Relaxed structures: Na2Al2SSe3

One point defect at a time was put into Na2Al2SSe3: Se vacancy (site 2 of 2); O interstitial. The perfect cell has 48 atoms. Its lattice was held, and the atoms relaxed.

Na2Al2SSe3 (C2), relaxed in PBEsol (our DFT code):
{"group": "C2", "cell": {"a": 11.177, "b": 6.591, "c": 6.515, "beta": 124.12}, "sites": [["Al", "4c", 0.1219, 0.5177, 0.3775], ["Na", "4c", 0.1133, 0.0009, 0.8555], ["S", "2b", 0, 0.6962, 0.5], ["Se", "2a", 0, 0.3269, 0], ["Se", "4c", 0.2499, 0.7671, 0.3068]]}

Na2Al2SSe3 (C2), relaxed in LDA (CP2K):
{"group": "C2", "cell": {"a": 11.092, "b": 6.501, "c": 6.421, "beta": 123.82}, "sites": [["Al", "4c", 0.1219, 0.5178, 0.3777], ["Na", "4c", 0.1153, 0.0009, 0.8583], ["S", "2b", 0, 0.6994, 0.5], ["Se", "2a", 0, 0.324, 0], ["Se", "4c", 0.2499, 0.2669, 0.6959]]}

A neutral Se vacancy (site 2 of 2) in Na2Al2SSe3 (C2), 48-atom cell, relaxed in PBEsol (our DFT code):
47
Lattice="11.174 0 -0.2686 5.587 9.8872 -0.1343 4.1262 0 10.6905" pbc="T T T"
Se 10.962 8.618 -0.253
Se 5.778 5.515 -0.123
Na 8.941 6.431 0.272
Na 15.375 9.884 0.686
Na 4.469 3.066 1.089
Se 13.026 5.207 1.295
Se 7.391 1.528 1.523
Se 7.278 8.403 1.548
Al 11.325 3.574 1.681
Al 11.58 9.456 1.936
Al 5.619 6.688 1.965
S 9.405 4.562 2.406
S 15.135 7.925 2.611
Al 12.956 7.203 2.749
S 4.324 0.83 3.111
Al 7.701 3.249 3.176
Al 2.231 0.053 3.432
Se 11.917 1.962 3.421
Se 5.849 4.793 3.459
Na 14.449 3.542 4.051
Na 9.626 6.498 4.434
Na 10.059 0.129 4.722
Se 12.629 5.895 4.813
Se 7.863 2.077 5.268
Se 7.549 8.627 5.289
Na 16.772 6.509 5.489
Na 5.645 0.199 5.69
Na 11.587 3.431 6.103
Se 14.742 1.805 6.569
Se 14.875 8.318 6.743
Se 9.311 5.097 6.89
Al 13.03 6.845 6.969
Al 13.207 0.061 7.175
Al 7.675 3.405 7.279
S 11.314 8.075 7.743
S 11.347 1.206 7.752
S 5.792 4.577 7.764
Al 15.176 3.441 8.248
Se 13.355 4.995 8.482
Al 9.627 6.79 8.548
Al 9.568 0.081 8.596
Se 19.139 8.413 8.839
Se 8.036 1.865 9.088
Na 16.9 6.6 9.413
Na 11.597 3.099 9.787
Na 5.918 0.094 9.883
Se 15.24 2.285 10.349

A neutral Se vacancy (site 2 of 2) in Na2Al2SSe3 (C2), 48-atom cell, relaxed in r2SCAN (our DFT code):
47
Lattice="11.3502 0 -0.1196 5.6751 9.8395 -0.0598 4.3361 0 10.782" pbc="T T T"
Se 11.211 8.558 -0.107
Se 5.864 5.488 -0.05
Na 9.153 6.432 0.435
Na 9.826 0.004 0.84
Na 4.57 3.032 1.11
Se 13.228 5.148 1.499
Se 7.496 1.554 1.648
Se 7.397 8.372 1.633
Al 11.507 3.535 1.865
Al 5.726 6.672 2.031
Al 11.778 9.41 2.086
S 9.587 4.537 2.577
S 15.364 7.906 2.722
Al 13.202 7.164 2.932
S 4.382 0.813 3.129
Al 7.829 3.267 3.308
Al 2.29 0.039 3.451
Se 12.142 1.939 3.606
Se 5.976 4.815 3.567
Na 14.725 3.519 4.214
Na 9.923 6.452 4.629
Na 10.148 0.131 4.763
Se 12.944 5.886 5.022
Se 7.977 2.07 5.387
Se 7.789 8.588 5.404
Na 5.723 0.202 5.735
Na 17.217 6.468 5.824
Na 11.919 3.412 6.316
Se 15.049 1.833 6.802
Se 15.23 8.295 6.949
Se 9.568 5.022 7.061
Al 13.373 6.843 7.165
Al 13.513 0.069 7.363
Al 7.899 3.356 7.432
S 6.024 4.53 7.933
S 11.61 8.025 7.905
S 11.664 1.198 7.99
Al 15.53 3.442 8.495
Se 13.725 5.015 8.7
Al 9.921 6.731 8.695
Al 9.859 0.067 8.758
Se 19.583 8.349 9.07
Se 8.272 1.805 9.225
Na 17.394 6.538 9.738
Na 6.074 0.107 9.975
Na 11.988 3.117 10.009
Se 15.581 2.288 10.6

A neutral O interstitial in Na2Al2SSe3 (C2), 48-atom cell, relaxed in PBEsol (our DFT code):
49
Lattice="11.174 0 -0.2686 5.587 9.8872 -0.1343 4.1262 0 10.6905" pbc="T T T"
O 10.529 9.094 0.362
Na 3.347 3.235 0.528
Na 9.387 0.135 0.591
Na 9.958 6.782 0.624
Se 7.098 1.737 1.53
Se 12.651 5.023 1.523
Se 7.34 8.072 1.629
Al 11.005 3.289 1.714
Al 5.49 6.602 1.949
Al 5.359 0.126 1.963
S 14.809 7.787 2.192
S 9.235 4.531 2.367
S 3.53 1.312 2.542
Al 7.441 3.424 3.188
Al 13.054 6.721 3.163
Al 1.84 0.018 3.298
Se 11.163 1.507 3.297
Se 11.458 8.462 3.598
Se 5.781 5.049 3.729
Na 14.424 9.844 3.935
Na 14.717 3.348 4.178
Na 9.212 6.643 4.201
Se 12.983 5.45 5.184
Se 7.65 8.783 5.238
Se 7.743 2.277 5.274
Na 10.859 3.337 5.457
Na 17.099 6.681 5.986
Na 6.147 0.049 6.367
Se 14.751 8.406 6.455
Se 9.268 5.285 6.829
Se 3.945 1.864 6.885
Al 13.362 0.311 6.996
Al 13.202 6.701 7.223
Al 7.735 3.511 7.318
S 11.536 1.525 7.458
S 11.528 7.941 8.133
Al 9.902 0.169 8.158
S 5.977 4.629 8.16
Al 15.299 3.438 8.407
Al 9.613 6.852 8.604
Se 19.095 8.568 8.638
Se 8.256 1.764 8.9
Se 13.627 5.075 8.928
Na 11.283 3.321 9.645
Na 17.741 6.388 9.954
Se 16.232 8.859 10.014
Na 12.269 9.762 10.211
Se 15.489 2.081 10.373
Se 9.415 5.432 10.547
